Crystal record: ZrVBi3Sb (Pnnm)

The starting structure is that of ZrBi2 (Pnnm), with the Zr on one of its sites replaced by V, and the Bi on one of its sites replaced by Sb.

VASP relaxed the atoms and the lattice in PBE, with PBE PAW potentials (V_pv, Zr_sv, Sb, Bi), a 520 eV cutoff, Gaussian smearing of 0.1 eV and 3×2×7 k-points along the computed cell's own vectors. The spins are collinear and spin–orbit coupling is left out, so no moment has an orbital part. An atom's moment is the part within a sphere round it, so the atoms' moments needn't add up to the cell's. In a test, such moments on V to Ni lay typically 0.2 to 0.4 μB from measured ordered moments. In a test, a search of spin orders like the one below ended with antiparallel spins for three in four known antiferromagnets, and with parallel ones for seven in eight ferromagnets.

Computing times, on virtual CPUs of a shared Intel Xeon server
Method | k-points | Work | Runs | Total CPU time
PBE (VASP) | 3×2×7 | 1 cell of 24 atoms, relaxed | 4 | 6.4 h
A total includes any relaxation, mostly from another method's geometry, and further runs for band edges, spin states, other properties or references, whose cells and meshes can differ.

The PBE formation energy is against the pure elements, each relaxed by the same method, and has no fitted corrections. In a test on known compounds, such values lay typically 0.05 eV per atom from measured enthalpies, and over 0.18 in one case of ten. It doesn't show whether the crystal is stable against other compounds.

The crystal is orthorhombic (Pnnm). Its 24-atom cell in fractional coordinates:
a, b, c = 10.034, 15.15, 4.018 Å; α, β, γ = 90°, 90°, 90°
V 0.6398 0.9986 0.5
V 0.3602 0.0014 0.5
V 0.1398 0.5014 0
V 0.8602 0.4986 0
Zr 0.9682 0.7458 0
Zr 0.0318 0.2542 0
Zr 0.4682 0.7542 0.5
Zr 0.5318 0.2458 0.5
Sb 0.9827 0.6007 0.5
Sb 0.0173 0.3993 0.5
Sb 0.4827 0.8993 0
Sb 0.5173 0.1007 0
Bi 0.8534 0.9564 0
Bi 0.1466 0.0436 0
Bi 0.3534 0.5436 0.5
Bi 0.6466 0.4564 0.5
Bi 0.6597 0.6478 0
Bi 0.3403 0.3522 0
Bi 0.1597 0.8522 0.5
Bi 0.8403 0.1478 0.5
Bi 0.7579 0.8062 0.5
Bi 0.2421 0.1938 0.5
Bi 0.2579 0.6938 0
Bi 0.7421 0.3062 0

Spin moments in μB, in the same order of atoms:
PBE: 1.34 1.34 1.34 1.34 −0.06 −0.06 −0.06 −0.06 −0.06 −0.06 −0.06 −0.06 −0.01 −0.01 −0.01 −0.01 −0.01 −0.01 −0.01 −0.01 −0.01 −0.01 −0.01 −0.01

Net spin moment of the 24-atom cell: PBE gives 5.14 μB
Formation energy: PBE gives −0.074 eV/atom
Volume: PBE gives 25.45 Å³ per atom

In PBE the state given has parallel spins, and no gap or one of under 0.1 eV. Its spins started with sizes of 2.5 μB on V. The crystal was first relaxed from a start with parallel spins, and two other patterns of signs were then tried at that geometry. The first state is the one given. The nearest other had antiparallel spins that cancel, and lay 12 meV per atom of V above it. An order that wasn't tried may lie lower. The relaxation kept the symmetry of the atoms and their starting spins. Any distortions of under 0.02 Å were then averaged out.